Computed properties of C16H28AgN2O2 (C2/c)

C16H28AgN2O2 was derived from C16H28CuN2O2 (C2/c) by replacing Cu by Ag.

Method
Structure relaxed by r2SCAN+D3(BJ) in our DFT code. Relaxed separately: rVV10 (our DFT code).

Computing times, on virtual CPUs of a shared AMD EPYC server
Method | k-points | One run
r2SCAN+D3(BJ) (our DFT code) | 5×5×2 | 1.9 min on 4 CPUs
r2SCAN+D3(BJ) (VASP) | 5×5×2 | not given
rVV10 (our DFT code) | 5×5×2 | 2.3 min on 2 CPUs
r2SCAN (our DFT code) | 5×5×2 | 77 s on 4 CPUs
MS-PBEl (VASP) | 5×5×2 | not given
CAM-B3LYP (VASP) | 2×2×1 | not given
HSE06+D3(BJ) (our DFT code) | 2×2×1 | 84 s on 2 CPUs
One run is the wall time to compute the 98-atom cell from scratch, at fixed geometry with those k-points, plus any analysis of its bands, orbitals and charges, which differs between methods. Semilocal runs correct the energies, forces and stresses of HSE06+D3(BJ) (our DFT code) for a coarse k-mesh, and a single run's time leaves them out.

The formation energy's elemental references include diamond-cubic C.

Structure
The crystal is monoclinic (C2/c). Its primitive cell in POSCAR format:
C16H28AgN2O2
1.0
5.5018 -4.8996 0.0901
5.5018 4.8996 0.0901
-1.4902 0 15.7448
H C N O Ag
56 32 4 4 2
Direct
0.5266 0.7872 0.4979
0.2128 0.4734 0.0021
0.4734 0.2128 0.5021
0.7872 0.5266 0.9979
0.9153 0.6972 0.7267
0.3028 0.0847 0.7733
0.0847 0.3028 0.2733
0.6972 0.9153 0.2267
0.9273 0.5548 0.8609
0.4452 0.0727 0.6391
0.0727 0.4452 0.1391
0.5548 0.9273 0.3609
0.7983 0.4268 0.7862
0.5732 0.2017 0.7138
0.2017 0.5732 0.2138
0.4268 0.7983 0.2862
0.6856 0.5781 0.8626
0.4219 0.3144 0.6374
0.3144 0.4219 0.1374
0.5781 0.6856 0.3626
0.8924 0.8953 0.8595
0.1047 0.1076 0.6405
0.1076 0.1047 0.1405
0.8953 0.8924 0.3595
0.7829 0.0109 0.7726
0.9891 0.2171 0.7274
0.2171 0.9891 0.2274
0.0109 0.7829 0.2726
0.6504 0.9172 0.8455
0.0828 0.3496 0.6545
0.3496 0.0828 0.1545
0.9172 0.6504 0.3455
0.9281 0.736 0.6025
0.264 0.0719 0.8975
0.0719 0.264 0.3975
0.736 0.9281 0.1025
0.7857 0.8683 0.5295
0.1317 0.2143 0.9705
0.2143 0.1317 0.4705
0.8683 0.7857 0.0295
0.8297 0.9556 0.6342
0.0444 0.1703 0.8658
0.1703 0.0444 0.3658
0.9556 0.8297 0.1342
0.2873 0.6797 0.4242
0.3203 0.7127 0.0758
0.7127 0.3203 0.5758
0.6797 0.2873 0.9242
0.139 0.5516 0.475
0.4484 0.861 0.025
0.861 0.4484 0.525
0.5516 0.139 0.975
0.1038 0.7918 0.4816
0.2082 0.8962 0.0184
0.8962 0.2082 0.5184
0.7918 0.1038 0.9816
0.6381 0.755 0.6231
0.245 0.3619 0.8769
0.3619 0.245 0.3769
0.755 0.6381 0.1231
0.4959 0.7439 0.559
0.2561 0.5041 0.941
0.5041 0.2561 0.441
0.7439 0.4959 0.059
0.3265 0.6781 0.5614
0.3219 0.6735 0.9386
0.6735 0.3219 0.4386
0.6781 0.3265 0.0614
0.7897 0.7138 0.7615
0.2862 0.2103 0.7385
0.2103 0.2862 0.2385
0.7138 0.7897 0.2615
0.8007 0.5582 0.8214
0.4418 0.1993 0.6786
0.1993 0.4418 0.1786
0.5582 0.8007 0.3214
0.7778 0.8964 0.8126
0.1036 0.2222 0.6874
0.2222 0.1036 0.1874
0.8964 0.7778 0.3126
0.805 0.8327 0.5954
0.1673 0.195 0.9046
0.195 0.1673 0.4046
0.8327 0.805 0.0954
0.2089 0.6745 0.48
0.3255 0.7911 0.02
0.7911 0.3255 0.52
0.6745 0.2089 0.98
0.6327 0.703 0.7006
0.297 0.3673 0.7994
0.3673 0.297 0.2994
0.703 0.6327 0.2006
0.2561 0.6211 0.6252
0.3789 0.7439 0.8748
0.7439 0.3789 0.3748
0.6211 0.2561 0.1252
0.4032 0.5968 0.75
0.5968 0.4032 0.25

Properties
Property | r2SCAN+D3(BJ) | rVV10
Formation energy (eV/atom) | −0.180 | −0.199
Volume per atom (Å³) | 8.68 | 8.67
Highest TO phonon at Γ (cm⁻¹) | n/a | 3126

It has no band gap in r2SCAN+D3(BJ). It has none in HSE06+D3(BJ) either. CAM-B3LYP typically makes a semiconductor's gap 2.5 eV too wide. The hybrid CAM-B3LYP in the program VASP disagrees on the band gap, giving 1.79 eV. The machine-learned potential MACE-MPA-0+D3(BJ) has no result, as it relaxes the crystal to another structure.

Stability
At 0 K, rVV10 finds almost no stiffness against one strain.